Relaxed structures: Nb2CrFe3

A uniaxial stress strained Nb2CrFe3 along [0001]. Positive strain is tensile. Indices refer to the conventional cell of the ordered crystal (P63/mmc). The atoms and the rest of the lattice relaxed, so that the only stress is the imposed one.

Nb2CrFe3 (P63/mmc), -1.2% uniaxial strain along [0001], spin-polarized, relaxed in PBEsol (our DFT code):
{"group": "P6_3/mmc", "cell": {"a": 4.812, "c": 7.53}, "sites": [["Cr", "2a", 0, 0, 0], ["Fe", "6h", 0.1714, 0.3427, 0.75], ["Nb", "4f", "1/3", "2/3", 0.0623]]}

Nb2CrFe3 (P63/mmc), +1.2% uniaxial strain along [0001], spin-polarized, relaxed in PBEsol (our DFT code):
{"group": "P6_3/mmc", "cell": {"a": 4.778, "c": 7.713}, "sites": [["Cr", "2a", 0, 0, 0], ["Fe", "6h", 0.1711, 0.3423, 0.75], ["Nb", "4f", "1/3", "2/3", 0.0626]]}

Nb2CrFe3 (P63/mmc), +1.2% uniaxial strain along [0001], spin-polarized, relaxed in r2SCAN (VASP) (doubtful):
{"group": "P6_3/mmc", "cell": {"a": 4.872, "c": 8.068}, "sites": [["Cr", "2a", 0, 0, 0], ["Fe", "6h", 0.1698, 0.3396, 0.75], ["Nb", "4f", "1/3", "2/3", 0.0606]]}

Nb2CrFe3 (P63/mmc), +2.4% uniaxial strain along [0001], spin-polarized, relaxed in PBEsol (our DFT code):
{"group": "P6_3/mmc", "cell": {"a": 4.763, "c": 7.804}, "sites": [["Cr", "2a", 0, 0, 0], ["Fe", "6h", 0.171, 0.3419, 0.75], ["Nb", "4f", "1/3", "2/3", 0.0628]]}

Nb2CrFe3 (P63/mmc), +2.4% uniaxial strain along [0001], spin-polarized, relaxed in r2SCAN (VASP) (doubtful):
{"group": "P6_3/mmc", "cell": {"a": 4.861, "c": 8.163}, "sites": [["Cr", "2a", 0, 0, 0], ["Fe", "6h", 0.1698, 0.3396, 0.75], ["Nb", "4f", "1/3", "2/3", 0.0606]]}

Nb2CrFe3 (P63/mmc), +2.4% uniaxial strain along [0001], other dimensions held, spin-polarized, relaxed in PBEsol (our DFT code):
{"group": "P6_3/mmc", "cell": {"a": 4.794, "c": 7.804}, "sites": [["Cr", "2a", 0, 0, 0], ["Fe", "6h", 0.171, 0.342, 0.75], ["Nb", "4f", "1/3", "2/3", 0.0627]]}
